Relaxed structures: Ga6N2P3As

Biaxial strain was applied to Ga6N2P3As in the (0001) plane. Positive strain is tensile. The atoms and the rest of the lattice relaxed, so that the only stress is the imposed one.

Ga6N2P3As (P3m1), relaxed in PBEsol+D3(BJ) (GPAW):
{"group": "P3m1", "cell": {"a": 3.648, "c": 18.176}, "sites": [["As", "1b", "1/3", "2/3", 0.7963], ["Ga", "1b", "1/3", "2/3", 0.3487], ["Ga", "1b", "1/3", "2/3", 0.6628], ["Ga", "1b", "1/3", "2/3", 0.9905], ["Ga", "1c", "2/3", "1/3", 0.1693], ["Ga", "1c", "2/3", "1/3", 0.4836], ["Ga", "1c", "2/3", "1/3", 0.8553], ["N", "1b", "1/3", "2/3", 0.4577], ["N", "1c", "2/3", "1/3", 0.9634], ["P", "1b", "1/3", "2/3", 0.1201], ["P", "1c", "2/3", "1/3", 0.2982], ["P", "1c", "2/3", "1/3", 0.6141]]}

Ga6N2P3As (P3m1), relaxed in r2SCAN+rVV10+SOC (our DFT code):
{"group": "P3m1", "cell": {"a": 3.651, "c": 18.094}, "sites": [["As", "1b", "1/3", "2/3", 0.797], ["Ga", "1b", "1/3", "2/3", 0.3483], ["Ga", "1b", "1/3", "2/3", 0.6629], ["Ga", "1b", "1/3", "2/3", 0.9909], ["Ga", "1c", "2/3", "1/3", 0.1692], ["Ga", "1c", "2/3", "1/3", 0.4844], ["Ga", "1c", "2/3", "1/3", 0.8547], ["N", "1b", "1/3", "2/3", 0.4564], ["N", "1c", "2/3", "1/3", 0.9619], ["P", "1b", "1/3", "2/3", 0.1208], ["P", "1c", "2/3", "1/3", 0.2985], ["P", "1c", "2/3", "1/3", 0.6151]]}

Ga6N2P3As (P3m1), relaxed in r2SCAN-L (VASP):
{"group": "P3m1", "cell": {"a": 3.669, "c": 18.156}, "sites": [["As", "1b", "1/3", "2/3", 0.7968], ["Ga", "1b", "1/3", "2/3", 0.348], ["Ga", "1b", "1/3", "2/3", 0.6624], ["Ga", "1b", "1/3", "2/3", 0.9911], ["Ga", "1c", "2/3", "1/3", 0.1691], ["Ga", "1c", "2/3", "1/3", 0.4848], ["Ga", "1c", "2/3", "1/3", 0.8546], ["N", "1b", "1/3", "2/3", 0.4565], ["N", "1c", "2/3", "1/3", 0.962], ["P", "1b", "1/3", "2/3", 0.121], ["P", "1c", "2/3", "1/3", 0.2985], ["P", "1c", "2/3", "1/3", 0.6152]]}

Ga6N2P3As (P3m1), relaxed in HISS (our DFT code):
{"group": "P3m1", "cell": {"a": 3.641, "c": 18.019}, "sites": [["As", "1b", "1/3", "2/3", 0.7975], ["Ga", "1b", "1/3", "2/3", 0.3485], ["Ga", "1b", "1/3", "2/3", 0.6636], ["Ga", "1b", "1/3", "2/3", 0.9904], ["Ga", "1c", "2/3", "1/3", 0.1688], ["Ga", "1c", "2/3", "1/3", 0.4853], ["Ga", "1c", "2/3", "1/3", 0.8538], ["N", "1b", "1/3", "2/3", 0.4563], ["N", "1c", "2/3", "1/3", 0.9613], ["P", "1b", "1/3", "2/3", 0.1204], ["P", "1c", "2/3", "1/3", 0.2985], ["P", "1c", "2/3", "1/3", 0.6155]]}

Ga6N2P3As (P3m1), relaxed in LDA (CP2K):
{"group": "P3m1", "cell": {"a": 3.63, "c": 18.032}, "sites": [["As", "1b", "1/3", "2/3", 0.7968], ["Ga", "1b", "1/3", "2/3", 0.348], ["Ga", "1b", "1/3", "2/3", 0.6625], ["Ga", "1b", "1/3", "2/3", 0.9912], ["Ga", "1c", "2/3", "1/3", 0.1693], ["Ga", "1c", "2/3", "1/3", 0.4841], ["Ga", "1c", "2/3", "1/3", 0.8552], ["N", "1b", "1/3", "2/3", 0.4564], ["N", "1c", "2/3", "1/3", 0.9624], ["P", "1b", "1/3", "2/3", 0.121], ["P", "1c", "2/3", "1/3", 0.2984], ["P", "1c", "2/3", "1/3", 0.6148]]}

Ga6N2P3As (P3m1), +1% biaxial strain in the (0001) plane, relaxed in r2SCAN (our DFT code):
{"group": "P3m1", "cell": {"a": 3.7, "c": 18.058}, "sites": [["As", "1b", "1/3", "2/3", 0.7975], ["Ga", "1b", "1/3", "2/3", 0.3478], ["Ga", "1b", "1/3", "2/3", 0.6624], ["Ga", "1b", "1/3", "2/3", 0.9908], ["Ga", "1c", "2/3", "1/3", 0.1687], ["Ga", "1c", "2/3", "1/3", 0.4843], ["Ga", "1c", "2/3", "1/3", 0.8542], ["N", "1b", "1/3", "2/3", 0.4563], ["N", "1c", "2/3", "1/3", 0.9618], ["P", "1b", "1/3", "2/3", 0.1214], ["P", "1c", "2/3", "1/3", 0.2989], ["P", "1c", "2/3", "1/3", 0.6157]]}

Ga6N2P3As (P3m1), +1% biaxial strain in the (0001) plane, relaxed in PBEsol (our DFT code):
{"group": "P3m1", "cell": {"a": 3.69, "c": 18.047}, "sites": [["As", "1b", "1/3", "2/3", 0.7972], ["Ga", "1b", "1/3", "2/3", 0.348], ["Ga", "1b", "1/3", "2/3", 0.6621], ["Ga", "1b", "1/3", "2/3", 0.9907], ["Ga", "1c", "2/3", "1/3", 0.1689], ["Ga", "1c", "2/3", "1/3", 0.4837], ["Ga", "1c", "2/3", "1/3", 0.8549], ["N", "1b", "1/3", "2/3", 0.4565], ["N", "1c", "2/3", "1/3", 0.9625], ["P", "1b", "1/3", "2/3", 0.1214], ["P", "1c", "2/3", "1/3", 0.2989], ["P", "1c", "2/3", "1/3", 0.6152]]}

Ga6N2P3As (P3m1), +1% biaxial strain in the (0001) plane, relaxed in r2SCAN+rVV10+SOC (our DFT code):
{"group": "P3m1", "cell": {"a": 3.687, "c": 18.016}, "sites": [["As", "1b", "1/3", "2/3", 0.7974], ["Ga", "1b", "1/3", "2/3", 0.3479], ["Ga", "1b", "1/3", "2/3", 0.6625], ["Ga", "1b", "1/3", "2/3", 0.9907], ["Ga", "1c", "2/3", "1/3", 0.1687], ["Ga", "1c", "2/3", "1/3", 0.4843], ["Ga", "1c", "2/3", "1/3", 0.8543], ["N", "1b", "1/3", "2/3", 0.4565], ["N", "1c", "2/3", "1/3", 0.962], ["P", "1b", "1/3", "2/3", 0.1213], ["P", "1c", "2/3", "1/3", 0.2989], ["P", "1c", "2/3", "1/3", 0.6156]]}

Ga6N2P3As (P3m1), +1% biaxial strain in the (0001) plane, relaxed in r2SCAN-L (VASP):
{"group": "P3m1", "cell": {"a": 3.706, "c": 18.087}, "sites": [["As", "1b", "1/3", "2/3", 0.7972], ["Ga", "1b", "1/3", "2/3", 0.3478], ["Ga", "1b", "1/3", "2/3", 0.6621], ["Ga", "1b", "1/3", "2/3", 0.991], ["Ga", "1c", "2/3", "1/3", 0.1684], ["Ga", "1c", "2/3", "1/3", 0.4848], ["Ga", "1c", "2/3", "1/3", 0.8542], ["N", "1b", "1/3", "2/3", 0.4566], ["N", "1c", "2/3", "1/3", 0.962], ["P", "1b", "1/3", "2/3", 0.1213], ["P", "1c", "2/3", "1/3", 0.2988], ["P", "1c", "2/3", "1/3", 0.6157]]}

Ga6N2P3As (P3m1), +1% biaxial strain in the (0001) plane, relaxed in HSE06 (our DFT code):
{"group": "P3m1", "cell": {"a": 3.704, "c": 18.075}, "sites": [["As", "1b", "1/3", "2/3", 0.7978], ["Ga", "1b", "1/3", "2/3", 0.3482], ["Ga", "1b", "1/3", "2/3", 0.6627], ["Ga", "1b", "1/3", "2/3", 0.9903], ["Ga", "1c", "2/3", "1/3", 0.1686], ["Ga", "1c", "2/3", "1/3", 0.4844], ["Ga", "1c", "2/3", "1/3", 0.8542], ["N", "1b", "1/3", "2/3", 0.4564], ["N", "1c", "2/3", "1/3", 0.9618], ["P", "1b", "1/3", "2/3", 0.1211], ["P", "1c", "2/3", "1/3", 0.299], ["P", "1c", "2/3", "1/3", 0.6157]]}

Ga6N2P3As (P3m1), +1% biaxial strain in the (0001) plane, relaxed in HISS (our DFT code):
{"group": "P3m1", "cell": {"a": 3.678, "c": 17.946}, "sites": [["As", "1b", "1/3", "2/3", 0.7979], ["Ga", "1b", "1/3", "2/3", 0.3481], ["Ga", "1b", "1/3", "2/3", 0.6632], ["Ga", "1b", "1/3", "2/3", 0.9903], ["Ga", "1c", "2/3", "1/3", 0.1684], ["Ga", "1c", "2/3", "1/3", 0.4852], ["Ga", "1c", "2/3", "1/3", 0.8535], ["N", "1b", "1/3", "2/3", 0.4564], ["N", "1c", "2/3", "1/3", 0.9614], ["P", "1b", "1/3", "2/3", 0.1209], ["P", "1c", "2/3", "1/3", 0.2988], ["P", "1c", "2/3", "1/3", 0.616]]}

Ga6N2P3As (P3m1), +1% biaxial strain in the (0001) plane, relaxed in LDA (CP2K):
{"group": "P3m1", "cell": {"a": 3.666, "c": 17.948}, "sites": [["As", "1b", "1/3", "2/3", 0.7972], ["Ga", "1b", "1/3", "2/3", 0.3477], ["Ga", "1b", "1/3", "2/3", 0.6621], ["Ga", "1b", "1/3", "2/3", 0.991], ["Ga", "1c", "2/3", "1/3", 0.1689], ["Ga", "1c", "2/3", "1/3", 0.484], ["Ga", "1c", "2/3", "1/3", 0.8547], ["N", "1b", "1/3", "2/3", 0.4565], ["N", "1c", "2/3", "1/3", 0.9624], ["P", "1b", "1/3", "2/3", 0.1215], ["P", "1c", "2/3", "1/3", 0.2988], ["P", "1c", "2/3", "1/3", 0.6153]]}

Ga6N2P3As (P3m1), +2% biaxial strain in the (0001) plane, relaxed in r2SCAN (our DFT code):
{"group": "P3m1", "cell": {"a": 3.737, "c": 17.983}, "sites": [["As", "1b", "1/3", "2/3", 0.7979], ["Ga", "1b", "1/3", "2/3", 0.3476], ["Ga", "1b", "1/3", "2/3", 0.662], ["Ga", "1b", "1/3", "2/3", 0.9906], ["Ga", "1c", "2/3", "1/3", 0.1682], ["Ga", "1c", "2/3", "1/3", 0.4843], ["Ga", "1c", "2/3", "1/3", 0.8538], ["N", "1b", "1/3", "2/3", 0.4564], ["N", "1c", "2/3", "1/3", 0.9619], ["P", "1b", "1/3", "2/3", 0.1218], ["P", "1c", "2/3", "1/3", 0.2993], ["P", "1c", "2/3", "1/3", 0.6162]]}

Ga6N2P3As (P3m1), +2% biaxial strain in the (0001) plane, relaxed in PBEsol (our DFT code):
{"group": "P3m1", "cell": {"a": 3.726, "c": 17.964}, "sites": [["As", "1b", "1/3", "2/3", 0.7976], ["Ga", "1b", "1/3", "2/3", 0.3477], ["Ga", "1b", "1/3", "2/3", 0.6617], ["Ga", "1b", "1/3", "2/3", 0.9905], ["Ga", "1c", "2/3", "1/3", 0.1684], ["Ga", "1c", "2/3", "1/3", 0.4836], ["Ga", "1c", "2/3", "1/3", 0.8544], ["N", "1b", "1/3", "2/3", 0.4567], ["N", "1c", "2/3", "1/3", 0.9625], ["P", "1b", "1/3", "2/3", 0.1218], ["P", "1c", "2/3", "1/3", 0.2993], ["P", "1c", "2/3", "1/3", 0.6158]]}

Ga6N2P3As (P3m1), +2% biaxial strain in the (0001) plane, relaxed in r2SCAN+rVV10+SOC (our DFT code):
{"group": "P3m1", "cell": {"a": 3.724, "c": 17.94}, "sites": [["As", "1b", "1/3", "2/3", 0.7978], ["Ga", "1b", "1/3", "2/3", 0.3477], ["Ga", "1b", "1/3", "2/3", 0.6621], ["Ga", "1b", "1/3", "2/3", 0.9905], ["Ga", "1c", "2/3", "1/3", 0.1683], ["Ga", "1c", "2/3", "1/3", 0.4842], ["Ga", "1c", "2/3", "1/3", 0.8539], ["N", "1b", "1/3", "2/3", 0.4566], ["N", "1c", "2/3", "1/3", 0.962], ["P", "1b", "1/3", "2/3", 0.1217], ["P", "1c", "2/3", "1/3", 0.2992], ["P", "1c", "2/3", "1/3", 0.6161]]}

Ga6N2P3As (P3m1), +2% biaxial strain in the (0001) plane, relaxed in r2SCAN-L (VASP):
{"group": "P3m1", "cell": {"a": 3.742, "c": 18.02}, "sites": [["As", "1b", "1/3", "2/3", 0.7977], ["Ga", "1b", "1/3", "2/3", 0.3473], ["Ga", "1b", "1/3", "2/3", 0.6618], ["Ga", "1b", "1/3", "2/3", 0.991], ["Ga", "1c", "2/3", "1/3", 0.1682], ["Ga", "1c", "2/3", "1/3", 0.4843], ["Ga", "1c", "2/3", "1/3", 0.8539], ["N", "1b", "1/3", "2/3", 0.4564], ["N", "1c", "2/3", "1/3", 0.9622], ["P", "1b", "1/3", "2/3", 0.1219], ["P", "1c", "2/3", "1/3", 0.2991], ["P", "1c", "2/3", "1/3", 0.6161]]}

Ga6N2P3As (P3m1), +2% biaxial strain in the (0001) plane, relaxed in HSE06 (our DFT code):
{"group": "P3m1", "cell": {"a": 3.741, "c": 17.997}, "sites": [["As", "1b", "1/3", "2/3", 0.7982], ["Ga", "1b", "1/3", "2/3", 0.3479], ["Ga", "1b", "1/3", "2/3", 0.6623], ["Ga", "1b", "1/3", "2/3", 0.9901], ["Ga", "1c", "2/3", "1/3", 0.1681], ["Ga", "1c", "2/3", "1/3", 0.4844], ["Ga", "1c", "2/3", "1/3", 0.8537], ["N", "1b", "1/3", "2/3", 0.4565], ["N", "1c", "2/3", "1/3", 0.9619], ["P", "1b", "1/3", "2/3", 0.1215], ["P", "1c", "2/3", "1/3", 0.2993], ["P", "1c", "2/3", "1/3", 0.6162]]}

Ga6N2P3As (P3m1), +2% biaxial strain in the (0001) plane, relaxed in HISS (our DFT code):
{"group": "P3m1", "cell": {"a": 3.714, "c": 17.871}, "sites": [["As", "1b", "1/3", "2/3", 0.7983], ["Ga", "1b", "1/3", "2/3", 0.3478], ["Ga", "1b", "1/3", "2/3", 0.6627], ["Ga", "1b", "1/3", "2/3", 0.9901], ["Ga", "1c", "2/3", "1/3", 0.1679], ["Ga", "1c", "2/3", "1/3", 0.4851], ["Ga", "1c", "2/3", "1/3", 0.8531], ["N", "1b", "1/3", "2/3", 0.4565], ["N", "1c", "2/3", "1/3", 0.9615], ["P", "1b", "1/3", "2/3", 0.1213], ["P", "1c", "2/3", "1/3", 0.2991], ["P", "1c", "2/3", "1/3", 0.6165]]}

Ga6N2P3As (P3m1), +2% biaxial strain in the (0001) plane, relaxed in LDA (CP2K):
{"group": "P3m1", "cell": {"a": 3.703, "c": 17.867}, "sites": [["As", "1b", "1/3", "2/3", 0.7976], ["Ga", "1b", "1/3", "2/3", 0.3473], ["Ga", "1b", "1/3", "2/3", 0.6617], ["Ga", "1b", "1/3", "2/3", 0.9908], ["Ga", "1c", "2/3", "1/3", 0.1684], ["Ga", "1c", "2/3", "1/3", 0.4839], ["Ga", "1c", "2/3", "1/3", 0.8542], ["N", "1b", "1/3", "2/3", 0.4566], ["N", "1c", "2/3", "1/3", 0.9625], ["P", "1b", "1/3", "2/3", 0.1219], ["P", "1c", "2/3", "1/3", 0.2992], ["P", "1c", "2/3", "1/3", 0.6159]]}

Ga6N2P3As (P3m1), +3% biaxial strain in the (0001) plane, relaxed in r2SCAN (our DFT code):
{"group": "P3m1", "cell": {"a": 3.773, "c": 17.911}, "sites": [["As", "1b", "1/3", "2/3", 0.7983], ["Ga", "1b", "1/3", "2/3", 0.3473], ["Ga", "1b", "1/3", "2/3", 0.6617], ["Ga", "1b", "1/3", "2/3", 0.9904], ["Ga", "1c", "2/3", "1/3", 0.1678], ["Ga", "1c", "2/3", "1/3", 0.4842], ["Ga", "1c", "2/3", "1/3", 0.8534], ["N", "1b", "1/3", "2/3", 0.4565], ["N", "1c", "2/3", "1/3", 0.9619], ["P", "1b", "1/3", "2/3", 0.1222], ["P", "1c", "2/3", "1/3", 0.2996], ["P", "1c", "2/3", "1/3", 0.6167]]}

Ga6N2P3As (P3m1), +3% biaxial strain in the (0001) plane, relaxed in PBEsol (our DFT code):
{"group": "P3m1", "cell": {"a": 3.763, "c": 17.884}, "sites": [["As", "1b", "1/3", "2/3", 0.7981], ["Ga", "1b", "1/3", "2/3", 0.3474], ["Ga", "1b", "1/3", "2/3", 0.6613], ["Ga", "1b", "1/3", "2/3", 0.9902], ["Ga", "1c", "2/3", "1/3", 0.1679], ["Ga", "1c", "2/3", "1/3", 0.4835], ["Ga", "1c", "2/3", "1/3", 0.854], ["N", "1b", "1/3", "2/3", 0.4568], ["N", "1c", "2/3", "1/3", 0.9626], ["P", "1b", "1/3", "2/3", 0.1223], ["P", "1c", "2/3", "1/3", 0.2997], ["P", "1c", "2/3", "1/3", 0.6163]]}

Ga6N2P3As (P3m1), +3% biaxial strain in the (0001) plane, relaxed in PBEsol+D3(BJ) (GPAW):
{"group": "P3m1", "cell": {"a": 3.758, "c": 17.888}, "sites": [["As", "1b", "1/3", "2/3", 0.7977], ["Ga", "1b", "1/3", "2/3", 0.3476], ["Ga", "1b", "1/3", "2/3", 0.6613], ["Ga", "1b", "1/3", "2/3", 0.9896], ["Ga", "1c", "2/3", "1/3", 0.1677], ["Ga", "1c", "2/3", "1/3", 0.4832], ["Ga", "1c", "2/3", "1/3", 0.8538], ["N", "1b", "1/3", "2/3", 0.4583], ["N", "1c", "2/3", "1/3", 0.9638], ["P", "1b", "1/3", "2/3", 0.1216], ["P", "1c", "2/3", "1/3", 0.2995], ["P", "1c", "2/3", "1/3", 0.6158]]}

Ga6N2P3As (P3m1), +3% biaxial strain in the (0001) plane, relaxed in r2SCAN+rVV10+SOC (our DFT code):
{"group": "P3m1", "cell": {"a": 3.76, "c": 17.866}, "sites": [["As", "1b", "1/3", "2/3", 0.7982], ["Ga", "1b", "1/3", "2/3", 0.3474], ["Ga", "1b", "1/3", "2/3", 0.6617], ["Ga", "1b", "1/3", "2/3", 0.9902], ["Ga", "1c", "2/3", "1/3", 0.1678], ["Ga", "1c", "2/3", "1/3", 0.4841], ["Ga", "1c", "2/3", "1/3", 0.8535], ["N", "1b", "1/3", "2/3", 0.4567], ["N", "1c", "2/3", "1/3", 0.9621], ["P", "1b", "1/3", "2/3", 0.1221], ["P", "1c", "2/3", "1/3", 0.2996], ["P", "1c", "2/3", "1/3", 0.6166]]}

Ga6N2P3As (P3m1), +3% biaxial strain in the (0001) plane, relaxed in r2SCAN-L (VASP):
{"group": "P3m1", "cell": {"a": 3.779, "c": 17.964}, "sites": [["As", "1b", "1/3", "2/3", 0.7982], ["Ga", "1b", "1/3", "2/3", 0.347], ["Ga", "1b", "1/3", "2/3", 0.6618], ["Ga", "1b", "1/3", "2/3", 0.9909], ["Ga", "1c", "2/3", "1/3", 0.168], ["Ga", "1c", "2/3", "1/3", 0.4839], ["Ga", "1c", "2/3", "1/3", 0.8534], ["N", "1b", "1/3", "2/3", 0.4563], ["N", "1c", "2/3", "1/3", 0.9621], ["P", "1b", "1/3", "2/3", 0.1224], ["P", "1c", "2/3", "1/3", 0.2995], ["P", "1c", "2/3", "1/3", 0.6165]]}

Ga6N2P3As (P3m1), +3% biaxial strain in the (0001) plane, relaxed in HSE06 (our DFT code):
{"group": "P3m1", "cell": {"a": 3.778, "c": 17.923}, "sites": [["As", "1b", "1/3", "2/3", 0.7986], ["Ga", "1b", "1/3", "2/3", 0.3476], ["Ga", "1b", "1/3", "2/3", 0.6619], ["Ga", "1b", "1/3", "2/3", 0.9899], ["Ga", "1c", "2/3", "1/3", 0.1676], ["Ga", "1c", "2/3", "1/3", 0.4843], ["Ga", "1c", "2/3", "1/3", 0.8533], ["N", "1b", "1/3", "2/3", 0.4566], ["N", "1c", "2/3", "1/3", 0.9619], ["P", "1b", "1/3", "2/3", 0.1219], ["P", "1c", "2/3", "1/3", 0.2996], ["P", "1c", "2/3", "1/3", 0.6166]]}

Ga6N2P3As (P3m1), +3% biaxial strain in the (0001) plane, relaxed in HISS (our DFT code):
{"group": "P3m1", "cell": {"a": 3.751, "c": 17.8}, "sites": [["As", "1b", "1/3", "2/3", 0.7987], ["Ga", "1b", "1/3", "2/3", 0.3476], ["Ga", "1b", "1/3", "2/3", 0.6623], ["Ga", "1b", "1/3", "2/3", 0.99], ["Ga", "1c", "2/3", "1/3", 0.1675], ["Ga", "1c", "2/3", "1/3", 0.485], ["Ga", "1c", "2/3", "1/3", 0.8528], ["N", "1b", "1/3", "2/3", 0.4565], ["N", "1c", "2/3", "1/3", 0.9615], ["P", "1b", "1/3", "2/3", 0.1217], ["P", "1c", "2/3", "1/3", 0.2995], ["P", "1c", "2/3", "1/3", 0.6169]]}

Ga6N2P3As (P3m1), +3% biaxial strain in the (0001) plane, relaxed in LDA (CP2K):
{"group": "P3m1", "cell": {"a": 3.739, "c": 17.789}, "sites": [["As", "1b", "1/3", "2/3", 0.7981], ["Ga", "1b", "1/3", "2/3", 0.3471], ["Ga", "1b", "1/3", "2/3", 0.6613], ["Ga", "1b", "1/3", "2/3", 0.9905], ["Ga", "1c", "2/3", "1/3", 0.1679], ["Ga", "1c", "2/3", "1/3", 0.4838], ["Ga", "1c", "2/3", "1/3", 0.8537], ["N", "1b", "1/3", "2/3", 0.4568], ["N", "1c", "2/3", "1/3", 0.9625], ["P", "1b", "1/3", "2/3", 0.1223], ["P", "1c", "2/3", "1/3", 0.2995], ["P", "1c", "2/3", "1/3", 0.6164]]}

Ga6N2P3As (P3m1), +3% biaxial strain in the (0001) plane, other dimensions held, relaxed in r2SCAN (our DFT code):
{"group": "P3m1", "cell": {"a": 3.773, "c": 18.132}, "sites": [["As", "1b", "1/3", "2/3", 0.7982], ["Ga", "1b", "1/3", "2/3", 0.3475], ["Ga", "1b", "1/3", "2/3", 0.662], ["Ga", "1b", "1/3", "2/3", 0.9907], ["Ga", "1c", "2/3", "1/3", 0.1683], ["Ga", "1c", "2/3", "1/3", 0.4843], ["Ga", "1c", "2/3", "1/3", 0.8538], ["N", "1b", "1/3", "2/3", 0.4559], ["N", "1c", "2/3", "1/3", 0.9614], ["P", "1b", "1/3", "2/3", 0.1221], ["P", "1c", "2/3", "1/3", 0.2994], ["P", "1c", "2/3", "1/3", 0.6164]]}

Ga6N2P3As (P3m1), +3% biaxial strain in the (0001) plane, other dimensions held, relaxed in PBEsol (our DFT code):
{"group": "P3m1", "cell": {"a": 3.763, "c": 18.132}, "sites": [["As", "1b", "1/3", "2/3", 0.7979], ["Ga", "1b", "1/3", "2/3", 0.3476], ["Ga", "1b", "1/3", "2/3", 0.6617], ["Ga", "1b", "1/3", "2/3", 0.9907], ["Ga", "1c", "2/3", "1/3", 0.1685], ["Ga", "1c", "2/3", "1/3", 0.4836], ["Ga", "1c", "2/3", "1/3", 0.8545], ["N", "1b", "1/3", "2/3", 0.4561], ["N", "1c", "2/3", "1/3", 0.962], ["P", "1b", "1/3", "2/3", 0.1221], ["P", "1c", "2/3", "1/3", 0.2994], ["P", "1c", "2/3", "1/3", 0.616]]}

Ga6N2P3As (P3m1), +3% biaxial strain in the (0001) plane, other dimensions held, relaxed in r2SCAN+rVV10+SOC (our DFT code):
{"group": "P3m1", "cell": {"a": 3.76, "c": 18.093}, "sites": [["As", "1b", "1/3", "2/3", 0.7981], ["Ga", "1b", "1/3", "2/3", 0.3476], ["Ga", "1b", "1/3", "2/3", 0.662], ["Ga", "1b", "1/3", "2/3", 0.9906], ["Ga", "1c", "2/3", "1/3", 0.1683], ["Ga", "1c", "2/3", "1/3", 0.4843], ["Ga", "1c", "2/3", "1/3", 0.8539], ["N", "1b", "1/3", "2/3", 0.4561], ["N", "1c", "2/3", "1/3", 0.9616], ["P", "1b", "1/3", "2/3", 0.1219], ["P", "1c", "2/3", "1/3", 0.2994], ["P", "1c", "2/3", "1/3", 0.6163]]}

Ga6N2P3As (P3m1), +3% biaxial strain in the (0001) plane, other dimensions held, relaxed in r2SCAN-L (VASP):
{"group": "P3m1", "cell": {"a": 3.779, "c": 18.155}, "sites": [["As", "1b", "1/3", "2/3", 0.7981], ["Ga", "1b", "1/3", "2/3", 0.347], ["Ga", "1b", "1/3", "2/3", 0.6618], ["Ga", "1b", "1/3", "2/3", 0.9913], ["Ga", "1c", "2/3", "1/3", 0.1682], ["Ga", "1c", "2/3", "1/3", 0.4842], ["Ga", "1c", "2/3", "1/3", 0.854], ["N", "1b", "1/3", "2/3", 0.4558], ["N", "1c", "2/3", "1/3", 0.962], ["P", "1b", "1/3", "2/3", 0.1223], ["P", "1c", "2/3", "1/3", 0.2992], ["P", "1c", "2/3", "1/3", 0.6163]]}

Ga6N2P3As (P3m1), +3% biaxial strain in the (0001) plane, other dimensions held, relaxed in HSE06 (our DFT code):
{"group": "P3m1", "cell": {"a": 3.778, "c": 18.156}, "sites": [["As", "1b", "1/3", "2/3", 0.7984], ["Ga", "1b", "1/3", "2/3", 0.3478], ["Ga", "1b", "1/3", "2/3", 0.6622], ["Ga", "1b", "1/3", "2/3", 0.9903], ["Ga", "1c", "2/3", "1/3", 0.1681], ["Ga", "1c", "2/3", "1/3", 0.4844], ["Ga", "1c", "2/3", "1/3", 0.8537], ["N", "1b", "1/3", "2/3", 0.456], ["N", "1c", "2/3", "1/3", 0.9614], ["P", "1b", "1/3", "2/3", 0.1217], ["P", "1c", "2/3", "1/3", 0.2994], ["P", "1c", "2/3", "1/3", 0.6163]]}

Ga6N2P3As (P3m1), +3% biaxial strain in the (0001) plane, other dimensions held, relaxed in HISS (our DFT code):
{"group": "P3m1", "cell": {"a": 3.751, "c": 18.021}, "sites": [["As", "1b", "1/3", "2/3", 0.7986], ["Ga", "1b", "1/3", "2/3", 0.3478], ["Ga", "1b", "1/3", "2/3", 0.6627], ["Ga", "1b", "1/3", "2/3", 0.9903], ["Ga", "1c", "2/3", "1/3", 0.1679], ["Ga", "1c", "2/3", "1/3", 0.4853], ["Ga", "1c", "2/3", "1/3", 0.853], ["N", "1b", "1/3", "2/3", 0.456], ["N", "1c", "2/3", "1/3", 0.961], ["P", "1b", "1/3", "2/3", 0.1215], ["P", "1c", "2/3", "1/3", 0.2993], ["P", "1c", "2/3", "1/3", 0.6166]]}

Ga6N2P3As (P3m1), +3% biaxial strain in the (0001) plane, other dimensions held, relaxed in LDA (CP2K):
{"group": "P3m1", "cell": {"a": 3.739, "c": 18.032}, "sites": [["As", "1b", "1/3", "2/3", 0.7979], ["Ga", "1b", "1/3", "2/3", 0.3472], ["Ga", "1b", "1/3", "2/3", 0.6617], ["Ga", "1b", "1/3", "2/3", 0.991], ["Ga", "1c", "2/3", "1/3", 0.1684], ["Ga", "1c", "2/3", "1/3", 0.484], ["Ga", "1c", "2/3", "1/3", 0.8542], ["N", "1b", "1/3", "2/3", 0.4561], ["N", "1c", "2/3", "1/3", 0.962], ["P", "1b", "1/3", "2/3", 0.1222], ["P", "1c", "2/3", "1/3", 0.2993], ["P", "1c", "2/3", "1/3", 0.6161]]}
